Computed properties of TaTi2Ni3Al18 (C2)

TaTi2Ni3Al18 was built from TiNiAl6 (C2/m; itself made from TiAl3 by substitution) by rearranging the Ti and Ni atoms into a pattern of space group C2, then replacing 33.3% of the Ti by Ta in an ordered pattern.

How was it computed?
We optimised the atoms and lattice with plane-wave r2SCAN in our DFT code, keeping the symmetry. For comparison we relaxed it with the hybrid HSE06 (our DFT code) and the machine-learned potential SevenNet-l3i5.

Computing times, on virtual CPUs of a shared AMD EPYC server
Method | k-points | One run
r2SCAN (our DFT code) | 5×5×5 | 2.3 min on 2 CPUs
r2SCAN (GPAW) | 5×5×5 | not given
TM (VASP) | 5×5×5 | not given
r2SCAN+rVV10 (our DFT code) | 5×5×5 | 4.1 min on 6 CPUs
HSE06 (our DFT code) | 5×5×5 | 2.1 min on 8 CPUs
SevenNet-l3i5 | n/a | under 1 s on 1 CPU
One run is the wall time to compute the 24-atom cell from scratch, at fixed geometry with those k-points, plus any analysis of its bands, orbitals and charges, which differs between methods.

The properties listed below are for a state with no moment on Ni. HSE06 tends to make a metal's bands too wide and its moments too large, so a GGA is often nearer to measurement. The density of states is a broadened average over interpolated bands, and can be 20% or more from the value at the Fermi level itself.

What does the calculation predict?
Formation energy (eV/atom): r2SCAN gives −0.296, HSE06 gives −0.308, SevenNet-l3i5 gives −0.314
Volume per atom (Å³): r2SCAN gives 14.82, HSE06 gives 14.95, SevenNet-l3i5 gives 15.27
Density of states within 0.4 eV of E_F (states/eV per atom): r2SCAN gives 0.37, HSE06 gives 0.29

It has no band gap in r2SCAN. It has none in HSE06 either.

Where are the atoms?
data_TaTi2Ni3Al18
_symmetry_space_group_name_H-M 'C2'
_symmetry_Int_Tables_number 5
_cell_length_a 8.839
_cell_length_b 11.753
_cell_length_c 7.567
_cell_angle_alpha 90
_cell_angle_beta 115.21
_cell_angle_gamma 90
loop_
_atom_site_label
_atom_site_fract_x
_atom_site_fract_y
_atom_site_fract_z
Al1 0.4958 0.0017 0.2478
Al2 0.0014 0.1696 0.7514
Al3 0.4993 0.3277 0.2627
Al4 0.245 0.4993 0.6221
Al5 0.2486 0.1679 0.6203
Al6 0.2332 0.3356 0.3667
Al7 0.2432 0.5021 0.1226
Al8 0.2466 0.1671 0.1268
Al9 0.2596 0.8338 0.1284
Ta1 0 0.9976 0.5
Ni1 0 0.6484 0.5
Ni2 0 0.3447 0.5
Ti1 0 0.9925 0
Ti2 0 0.6771 0
Ni3 0 0.3302 0